Relaxed structures: WMoO6

In WMoO6, every W atom was replaced by Se or Te. Each began in the structure of WMoO6, and the atoms and the lattice relaxed within its symmetry.

TeMoO6 (P4/mmm), unstable to distortion according to a learned potential, relaxed in PBE (VASP):
{"group": "P4/mmm", "cell": {"a": 3.819, "c": 7.633}, "sites": [["Mo", "1a", 0, 0, 0], ["O", "2e", 0, 0.5, 0.5], ["O", "2f", 0, 0.5, 0], ["O", "2g", 0, 0, 0.2485], ["Te", "1b", 0, 0, 0.5]]}

TeMoO6 (P4/mmm), held on the lattice of WMoO6, relaxed in PBE (VASP):
{"group": "P4/mmm", "cell": {"a": 3.827, "c": 7.654}, "sites": [["Mo", "1a", 0, 0, 0], ["O", "2e", 0, 0.5, 0.5], ["O", "2f", 0, 0.5, 0], ["O", "2g", 0, 0, 0.2483], ["Te", "1b", 0, 0, 0.5]]}
